Relaxed structures: Sr2Pd4CuGa3

The amount of Zn in Sr2Pd4CuGa3 was varied, by putting it in place of one Pd atom (site 1 of 3) in cells of 40, 20 and 10 atoms. In each cell the atoms and the lattice relaxed.

Sr2Pd4CuGa3 (P-4m2), relaxed in PBEsol (VASP):
{"group": "P-4m2", "cell": {"a": 4.284, "c": 10.393}, "sites": [["Cu", "1c", 0.5, 0.5, 0.5], ["Ga", "1d", 0, 0, 0.5], ["Ga", "2g", 0, 0.5, 0.8728], ["Pd", "1a", 0, 0, 0], ["Pd", "1b", 0.5, 0.5, 0], ["Pd", "2g", 0, 0.5, 0.6318], ["Sr", "2g", 0, 0.5, 0.2554]]}

Sr2Pd4CuGa3 (P-4m2), relaxed in MS-B86bl (VASP):
{"group": "P-4m2", "cell": {"a": 4.362, "c": 10.352}, "sites": [["Cu", "1c", 0.5, 0.5, 0.5], ["Ga", "1d", 0, 0, 0.5], ["Ga", "2g", 0, 0.5, 0.8737], ["Pd", "1a", 0, 0, 0], ["Pd", "1b", 0.5, 0.5, 0], ["Pd", "2g", 0, 0.5, 0.6295], ["Sr", "2g", 0, 0.5, 0.2549]]}

Zn substituting for Pd (site 1 of 3) in Sr2Pd4CuGa3 (P-4m2), 6.25% Zn, relaxed in r2SCAN (VASP):
{"group": "I-4m2", "cell": {"a": 8.792, "c": 20.332}, "sites": [["Cu", "8h", 0.2492, 0.2508, 0.25], ["Ga", "2c", 0, 0.5, 0.25], ["Ga", "2d", 0, 0.5, 0.75], ["Ga", "4e", 0, 0, 0.2508], ["Ga", "8i", 0, 0.25, 0.9378], ["Ga", "8i", 0, 0.2505, 0.4388], ["Pd", "2b", 0, 0, 0.5], ["Pd", "4f", 0, 0.5, 0.5005], ["Pd", "8g", 0.249, 0.249, 0.5], ["Pd", "8i", 0, 0.2499, 0.8135], ["Pd", "8i", 0, 0.2506, 0.3149], ["Sr", "8i", 0, 0.2495, 0.1268], ["Sr", "8i", 0, 0.25, 0.6264], ["Zn", "2a", 0, 0, 0]]}

Zn substituting for Pd (site 1 of 3) in Sr2Pd4CuGa3 (P-4m2), 6.25% Zn, relaxed in PBEsol (VASP):
{"group": "I-4m2", "cell": {"a": 8.676, "c": 20.388}, "sites": [["Cu", "8h", 0.2493, 0.2507, 0.25], ["Ga", "2c", 0, 0.5, 0.25], ["Ga", "2d", 0, 0.5, 0.75], ["Ga", "4e", 0, 0, 0.2505], ["Ga", "8i", 0, 0.2504, 0.4379], ["Ga", "8i", 0, 0.2505, 0.9371], ["Pd", "2b", 0, 0, 0.5], ["Pd", "4f", 0, 0.5, 0.5003], ["Pd", "8g", 0.2492, 0.2492, 0.5], ["Pd", "8i", 0, 0.25, 0.8143], ["Pd", "8i", 0, 0.2505, 0.3153], ["Sr", "8i", 0, 0.2496, 0.1269], ["Sr", "8i", 0, 0.2497, 0.6266], ["Zn", "2a", 0, 0, 0]]}

Zn substituting for Pd (site 1 of 3) in Sr2Pd4CuGa3 (P-4m2), 12.5% Zn, relaxed in r2SCAN (VASP):
{"group": "I-42m", "cell": {"a": 6.222, "c": 20.333}, "sites": [["Cu", "4d", 0, 0.5, 0.25], ["Ga", "4e", 0, 0, 0.2503], ["Ga", "8i", 0.2482, 0.2482, 0.4379], ["Pd", "2b", 0, 0, 0.5], ["Pd", "4c", 0, 0.5, 0], ["Pd", "8i", 0.2498, 0.2498, 0.3138], ["Sr", "8i", 0.2493, 0.2493, 0.1269], ["Zn", "2a", 0, 0, 0]]}

Zn substituting for Pd (site 1 of 3) in Sr2Pd4CuGa3 (P-4m2), 12.5% Zn, relaxed in PBEsol (VASP):
{"group": "I-42m", "cell": {"a": 6.16, "c": 20.265}, "sites": [["Cu", "4d", 0, 0.5, 0.25], ["Ga", "4e", 0, 0, 0.2502], ["Ga", "8i", 0.2479, 0.2479, 0.4374], ["Pd", "2b", 0, 0, 0.5], ["Pd", "4c", 0, 0.5, 0], ["Pd", "8i", 0.2499, 0.2499, 0.3141], ["Sr", "8i", 0.2493, 0.2493, 0.127], ["Zn", "2a", 0, 0, 0]]}

Zn substituting for Pd (site 1 of 3) in Sr2Pd4CuGa3 (P-4m2), 25% Zn, relaxed in r2SCAN (VASP):
10
Lattice="4.3953 0 0 0 4.3953 0 0 0 10.2229" pbc="T T T"
Zn 0 0 0
Pd 2.198 2.198 0
Ga 2.198 0 1.293
Sr 0 2.198 2.595
Pd 2.198 0 3.82
Ga 0 0 5.111
Cu 2.198 2.198 5.111
Pd 0 2.198 6.403
Sr 2.198 0 7.628
Ga 0 2.198 8.93

Zn substituting for Pd (site 1 of 3) in Sr2Pd4CuGa3 (P-4m2), 25% Zn, relaxed in PBEsol (VASP):
10
Lattice="4.3132 0 0 0 4.3132 0 0 0 10.3491" pbc="T T T"
Zn 0 0 0
Pd 2.157 2.157 0
Ga 2.157 0 1.334
Sr 0 2.157 2.641
Pd 2.157 0 3.843
Ga 0 0 5.175
Cu 2.157 2.157 5.175
Pd 0 2.157 6.506
Sr 2.157 0 7.708
Ga 0 2.157 9.015

Zn substituting for Pd (site 1 of 3) in Sr2Pd4CuGa3 (P-4m2), 25% Zn, relaxed in MS-B86bl (VASP):
10
Lattice="4.4246 0 0 0 4.4246 0 0 0 10.1839" pbc="T T T"
Zn 0 0 0
Pd 2.212 2.212 0
Ga 2.212 0 1.291
Sr 0 2.212 2.592
Pd 2.212 0 3.819
Ga 0 0 5.092
Cu 2.212 2.212 5.092
Pd 0 2.212 6.365
Sr 2.212 0 7.592
Ga 0 2.212 8.893
